Computed properties of ReFeCo (P3m1)

This crystal was built from MnFeNi (P3m1; itself made from Fe2Ni by substitution) by replacing Mn by Re, then replacing Ni by Co.

We optimised the atoms and lattice with plane-wave PBEsol in our DFT code, keeping the symmetry. We then ran r2SCAN+SOC (VASP) on the result. For comparison we relaxed it with the hybrid HSE06 (our DFT code) and the machine-learned potential PET-OMat-S.

Computing times, on virtual CPUs of a shared AMD EPYC server
Method | k-points | One run
PBEsol (our DFT code) | 15×15×6 | 49 s on 1 CPU
r2SCAN+SOC (VASP) | 15×15×6 | not given
r2SCAN (our DFT code) | 15×15×6 | 36 s on 1 CPU
HLE17 (VASP) | 15×15×6 | not given
HSE06 (our DFT code) | 12×12×5 | 57 s on 4 CPUs
PET-OMat-S | n/a | under 1 s on 1 CPU
PBEsol+DMFT (w2dynamics) | 28×28×10 | not given
One run is the wall time to compute the 3-atom cell from scratch, at fixed geometry with those k-points, plus any analysis of its bands, orbitals and charges, which differs between methods. DMFT's k-points and times are for primitive cells, which can have fewer atoms, and one run covers its bands and all the iterations of its loop.

HSE06 tends to make a metal's bands too wide and its moments too large, so a GGA is often nearer to measurement. The density of states is a broadened average over interpolated bands, and can be 20% or more from the value at the Fermi level itself. The spins were started parallel, and another order may lie lower.

Property | PBEsol | HSE06 | r2SCAN+SOC | PET-OMat-S
Formation energy (eV/atom) | 0.173 | n/a | n/a | 0.181
Spin moment per atom (μB) | 0.98 | 1.89 | 1.44 | n/a
Volume per atom (Å³) | 12.11 | n/a | n/a | 12.68
Bulk modulus (GPa) | 254 | n/a | n/a | 180
Density of states at E_F (states/eV per atom) | 1.19 | 0.48 | 1.04 | n/a
Shear modulus (GPa) | 114 | n/a | n/a | 66

It has no band gap in PBEsol, and the states at the Fermi level are mainly Co d, Fe d and Re d. It has none in HSE06 either. All-electron LDA in the program FLEUR disagrees on the density of states at E_F, giving 1.52 states/eV per atom. Dynamical mean-field theory (PBEsol+DMFT in w2dynamics; U = 7.3 eV and J = 0.88 eV on Co d; U = 6.6 eV and J = 0.82 eV on Fe d) describes the paramagnet at 600 K. Such results depend on U and J. The paramagnet is a metal whose quasiparticles are damped, so its mass enhancement is rough. It has a mass enhancement of 2.1 and unscreened d moments of up to 1.1 μB.

At 0 K, PBEsol finds no imaginary vibration at the zone centre, though r2SCAN in our DFT code finds it unstable against strain. In PBEsol it is unstable against its elements.

The crystal is trigonal (P3m1). Its primitive cell in extended XYZ format, in Å:
3
Lattice="2.6069 0 0 -1.3035 2.2577 0 0 0 6.173" pbc="T T T"
Re 0 1.505 4.121
Fe 1.303 0.753 1.986
Co 0 0 0.066